Relaxed structures: SiC

In SiC, every Si atom was replaced by Ge or Sn. Each began in the structure of SiC, and the atoms and the lattice relaxed within its symmetry.

GeC (R3m), relaxed in r2SCAN (VASP):
{"group": "R3m", "cell": {"a": 3.228, "c": 71.395}, "sites": [["C", "3a", 0, 0, 0.12], ["C", "3a", 0, 0, 0.2682], ["C", "3a", 0, 0, 0.3793], ["C", "3a", 0, 0, 0.5274], ["C", "3a", 0, 0, 0.6756], ["C", "3a", 0, 0, 0.7497], ["C", "3a", 0, 0, 0.8238], ["C", "3a", 0, 0, 0.8979], ["C", "3a", 0, 0, 0.972], ["Ge", "3a", 0, 0, 0.1479], ["Ge", "3a", 0, 0, 0.296], ["Ge", "3a", 0, 0, 0.4071], ["Ge", "3a", 0, 0, 0.5553], ["Ge", "3a", 0, 0, 0.7033], ["Ge", "3a", 0, 0, 0.7774], ["Ge", "3a", 0, 0, 0.8515], ["Ge", "3a", 0, 0, 0.9256], ["Ge", "3a", 0, 0, 0.9997]]}

SnC (R3m), relaxed in r2SCAN (VASP):
{"group": "R3m", "cell": {"a": 3.569, "c": 78.751}, "sites": [["C", "3a", 0, 0, 0.0281], ["C", "3a", 0, 0, 0.1021], ["C", "3a", 0, 0, 0.1762], ["C", "3a", 0, 0, 0.2503], ["C", "3a", 0, 0, 0.3244], ["C", "3a", 0, 0, 0.4726], ["C", "3a", 0, 0, 0.6207], ["C", "3a", 0, 0, 0.7318], ["C", "3a", 0, 0, 0.88], ["Sn", "3a", 0, 0, 0.0003], ["Sn", "3a", 0, 0, 0.0744], ["Sn", "3a", 0, 0, 0.1484], ["Sn", "3a", 0, 0, 0.2225], ["Sn", "3a", 0, 0, 0.2966], ["Sn", "3a", 0, 0, 0.4447], ["Sn", "3a", 0, 0, 0.5929], ["Sn", "3a", 0, 0, 0.704], ["Sn", "3a", 0, 0, 0.8521]]}

GeC (R3m), held on the lattice of SiC, relaxed in r2SCAN (VASP):
{"group": "R3m", "cell": {"a": 3.077, "c": 67.982}, "sites": [["C", "3a", 0, 0, 0.028], ["C", "3a", 0, 0, 0.1021], ["C", "3a", 0, 0, 0.1762], ["C", "3a", 0, 0, 0.2503], ["C", "3a", 0, 0, 0.3244], ["C", "3a", 0, 0, 0.4725], ["C", "3a", 0, 0, 0.6208], ["C", "3a", 0, 0, 0.7318], ["C", "3a", 0, 0, 0.88], ["Ge", "3a", 0, 0, 0.0003], ["Ge", "3a", 0, 0, 0.0743], ["Ge", "3a", 0, 0, 0.1485], ["Ge", "3a", 0, 0, 0.2226], ["Ge", "3a", 0, 0, 0.2967], ["Ge", "3a", 0, 0, 0.4447], ["Ge", "3a", 0, 0, 0.5929], ["Ge", "3a", 0, 0, 0.7039], ["Ge", "3a", 0, 0, 0.8522]]}

GeC (R3m), held on the lattice of SiC, relaxed in PBEsol (VASP):
{"group": "R3m", "cell": {"a": 3.08, "c": 68.033}, "sites": [["C", "3a", 0, 0, 0.028], ["C", "3a", 0, 0, 0.1021], ["C", "3a", 0, 0, 0.1762], ["C", "3a", 0, 0, 0.2503], ["C", "3a", 0, 0, 0.3244], ["C", "3a", 0, 0, 0.4726], ["C", "3a", 0, 0, 0.6207], ["C", "3a", 0, 0, 0.7318], ["C", "3a", 0, 0, 0.88], ["Ge", "3a", 0, 0, 0.0003], ["Ge", "3a", 0, 0, 0.0744], ["Ge", "3a", 0, 0, 0.1485], ["Ge", "3a", 0, 0, 0.2226], ["Ge", "3a", 0, 0, 0.2967], ["Ge", "3a", 0, 0, 0.4447], ["Ge", "3a", 0, 0, 0.5929], ["Ge", "3a", 0, 0, 0.704], ["Ge", "3a", 0, 0, 0.8521]]}
